Relaxed structures: Ti2PdNiSi4

Hydrostatic pressure was applied to Ti2PdNiSi4. The atoms and the lattice relaxed at each pressure.

Ti2PdNiSi4 (Pm), relaxed in r2SCAN:
{"group": "Pm", "cell": {"a": 4.737, "b": 3.717, "c": 6.39, "beta": 92.2}, "sites": [["Ni", "1b", 0.3984, 0.5, 0.6814], ["Pd", "1b", 0.1172, 0.5, 0.1776], ["Si", "1a", 0.1802, 0, 0.4823], ["Si", "1a", 0.3366, 0, 0.9313], ["Si", "1b", 0.6284, 0.5, 0.0385], ["Si", "1b", 0.8577, 0.5, 0.547], ["Ti", "1a", 0.6367, 0, 0.3232], ["Ti", "1a", 0.8449, 0, 0.8187]]}

Ti2PdNiSi4 (Pm), at 1.5 GPa, relaxed in PBEsol:
{"group": "Pm", "cell": {"a": 4.718, "b": 3.702, "c": 6.275, "beta": 92.37}, "sites": [["Ni", "1b", 0.3955, 0.5, 0.6803], ["Pd", "1b", 0.1223, 0.5, 0.1784], ["Si", "1a", 0.1801, 0, 0.4807], ["Si", "1a", 0.3344, 0, 0.9314], ["Si", "1b", 0.6324, 0.5, 0.0395], ["Si", "1b", 0.8544, 0.5, 0.5476], ["Ti", "1a", 0.6388, 0, 0.3229], ["Ti", "1a", 0.842, 0, 0.8192]]}

Ti2PdNiSi4 (Pm), at 1.5 GPa, relaxed in r2SCAN:
{"group": "Pm", "cell": {"a": 4.727, "b": 3.706, "c": 6.357, "beta": 92.24}, "sites": [["Ni", "1b", 0.3984, 0.5, 0.681], ["Pd", "1b", 0.1175, 0.5, 0.1777], ["Si", "1a", 0.1802, 0, 0.4825], ["Si", "1a", 0.3365, 0, 0.931], ["Si", "1b", 0.6285, 0.5, 0.0385], ["Si", "1b", 0.8578, 0.5, 0.547], ["Ti", "1a", 0.6365, 0, 0.3232], ["Ti", "1a", 0.8447, 0, 0.819]]}

Ti2PdNiSi4 (Pm), at 3 GPa, relaxed in PBEsol:
{"group": "Pm", "cell": {"a": 4.709, "b": 3.692, "c": 6.245, "beta": 92.43}, "sites": [["Ni", "1b", 0.3953, 0.5, 0.6798], ["Pd", "1b", 0.1227, 0.5, 0.1785], ["Si", "1a", 0.1799, 0, 0.4807], ["Si", "1a", 0.3344, 0, 0.9312], ["Si", "1b", 0.6325, 0.5, 0.0396], ["Si", "1b", 0.8545, 0.5, 0.5477], ["Ti", "1a", 0.6387, 0, 0.323], ["Ti", "1a", 0.8419, 0, 0.8195]]}

Ti2PdNiSi4 (Pm), at 3 GPa, relaxed in r2SCAN:
{"group": "Pm", "cell": {"a": 4.718, "b": 3.697, "c": 6.325, "beta": 92.28}, "sites": [["Ni", "1b", 0.3982, 0.5, 0.6805], ["Pd", "1b", 0.118, 0.5, 0.1779], ["Si", "1a", 0.1802, 0, 0.4826], ["Si", "1a", 0.3363, 0, 0.9308], ["Si", "1b", 0.6287, 0.5, 0.0386], ["Si", "1b", 0.8578, 0.5, 0.5471], ["Ti", "1a", 0.6364, 0, 0.3232], ["Ti", "1a", 0.8444, 0, 0.8192]]}

Ti2PdNiSi4 (Pm), at 4.5 GPa, relaxed in PBEsol:
{"group": "Pm", "cell": {"a": 4.699, "b": 3.683, "c": 6.217, "beta": 92.47}, "sites": [["Ni", "1b", 0.3951, 0.5, 0.6794], ["Pd", "1b", 0.1231, 0.5, 0.1787], ["Si", "1a", 0.1798, 0, 0.4808], ["Si", "1a", 0.3343, 0, 0.9311], ["Si", "1b", 0.6327, 0.5, 0.0396], ["Si", "1b", 0.8546, 0.5, 0.5477], ["Ti", "1a", 0.6386, 0, 0.323], ["Ti", "1a", 0.8417, 0, 0.8196]]}

Ti2PdNiSi4 (Pm), at 4.5 GPa, relaxed in r2SCAN:
{"group": "Pm", "cell": {"a": 4.709, "b": 3.687, "c": 6.295, "beta": 92.33}, "sites": [["Ni", "1b", 0.3981, 0.5, 0.6801], ["Pd", "1b", 0.1184, 0.5, 0.178], ["Si", "1a", 0.1802, 0, 0.4828], ["Si", "1a", 0.3362, 0, 0.9306], ["Si", "1b", 0.6288, 0.5, 0.0387], ["Si", "1b", 0.8579, 0.5, 0.5471], ["Ti", "1a", 0.6363, 0, 0.3233], ["Ti", "1a", 0.8442, 0, 0.8194]]}
